Relaxed structures: K3CrF7

In K3CrF7, the spins of the Cr atoms were started parallel, alternating in sign from one plane of Cr to the next, or absent. Indices refer to the conventional cell of the ordered crystal (P4/mbm). The atoms, the lattice and the sizes of the moments relaxed in each state.

K3CrF7 (P4/mbm), spins ferromagnetic, unstable to distortion according to a learned potential, relaxed in PBE (VASP):
{"group": "P4/mbm", "cell": {"a": 8.032, "c": 5.643}, "sites": [["Cr", "2d", 0, 0.5, 0], ["F", "2b", 0, 0, 0.5], ["F", "4g", 0.1656, 0.6656, 0], ["F", "8k", 0.112, 0.388, 0.2326], ["K", "2a", 0, 0, 0], ["K", "4h", 0.1934, 0.6934, 0.5]]}

K3CrF7 (started in P4/mbm), spins alternating (100) planes, relaxed in PBE (VASP):
{"group": "Cmmm", "cell": {"a": 11.358, "b": 11.359, "c": 5.642}, "sites": [["Cr", "2a", 0, 0, 0], ["Cr", "2b", 0, 0.5, 0], ["F", "4f", 0.25, 0.25, 0.5], ["F", "4g", 0.1656, 0.5, 0], ["F", "4i", 0, 0.1656, 0], ["F", "8n", 0, 0.388, 0.2326], ["F", "8o", 0.112, 0, 0.2326], ["K", "4e", 0.25, 0.25, 0], ["K", "4h", 0.1934, 0.5, 0.5], ["K", "4j", 0, 0.1934, 0.5]]}

K3CrF7 (P4/mbm), no spin, relaxed in PBE (VASP):
{"group": "P4/mbm", "cell": {"a": 7.976, "c": 5.692}, "sites": [["Cr", "2d", 0, 0.5, 0], ["F", "2b", 0, 0, 0.5], ["F", "4g", 0.1637, 0.6637, 0], ["F", "8k", 0.1132, 0.3868, 0.2327], ["K", "2a", 0, 0, 0], ["K", "4h", 0.1916, 0.6916, 0.5]]}
